Relaxed structures: Al4TeSeS2

A uniaxial stress strained Al4TeSeS2 along [11-20]. Positive strain is tensile. The atoms and the rest of the lattice relaxed, so that the only stress is the imposed one.

Al4TeSeS2 (P3m1), +1% uniaxial strain along [11-20], relaxed in PBE+D3(BJ) (GPAW):
{"group": "Cm", "cell": {"a": 6.439, "b": 3.764, "c": 16.113, "beta": 90.02}, "sites": [["Al", "2a", 0.3336, 0, 0.9249], ["Al", "2a", 0.3338, 0, 0.0841], ["Al", "2a", 0.498, 0.5, 0.5707], ["Al", "2a", 0.4986, 0.5, 0.4121], ["S", "2a", 0.168, 0.5, 0.8642], ["S", "2a", 0.1683, 0.5, 0.1444], ["Se", "2a", 0.3333, 0, 0.3395], ["Te", "2a", 0.3331, 0, 0.6602]]}

Al4TeSeS2 (P3m1), +2% uniaxial strain along [11-20], relaxed in PBE+D3(BJ) (GPAW):
{"group": "Cm", "cell": {"a": 6.423, "b": 3.801, "c": 16.071, "beta": 90.03}, "sites": [["Al", "2a", 0.3338, 0, 0.9248], ["Al", "2a", 0.3342, 0, 0.0843], ["Al", "2a", 0.496, 0.5, 0.5708], ["Al", "2a", 0.4973, 0.5, 0.4118], ["S", "2a", 0.1694, 0.5, 0.8644], ["S", "2a", 0.1699, 0.5, 0.1443], ["Se", "2a", 0.3332, 0, 0.3395], ["Te", "2a", 0.3329, 0, 0.6601]]}

Al4TeSeS2 (P3m1), +3% uniaxial strain along [11-20], relaxed in PBE+D3(BJ) (GPAW):
{"group": "Cm", "cell": {"a": 6.406, "b": 3.838, "c": 16.028, "beta": 90.01}, "sites": [["Al", "2a", 0.3367, 0, 0.9246], ["Al", "2a", 0.3367, 0, 0.0845], ["Al", "2a", 0.4915, 0.5, 0.571], ["Al", "2a", 0.4939, 0.5, 0.4116], ["S", "2a", 0.1733, 0.5, 0.8645], ["S", "2a", 0.1735, 0.5, 0.1442], ["Se", "2a", 0.3311, 0, 0.3395], ["Te", "2a", 0.33, 0, 0.6601]]}

Al4TeSeS2 (P3m1), +3% uniaxial strain along [11-20], other dimensions held, relaxed in PBE+D3(BJ) (GPAW):
{"group": "Cm", "cell": {"a": 6.455, "b": 3.838, "c": 16.15, "beta": 90.0}, "sites": [["Al", "2a", 0.3352, 0, 0.925], ["Al", "2a", 0.3353, 0, 0.0839], ["Al", "2a", 0.494, 0.5, 0.5706], ["Al", "2a", 0.496, 0.5, 0.4122], ["S", "2a", 0.1711, 0.5, 0.8657], ["S", "2a", 0.1712, 0.5, 0.143], ["Se", "2a", 0.3324, 0, 0.3408], ["Te", "2a", 0.3314, 0, 0.6588]]}
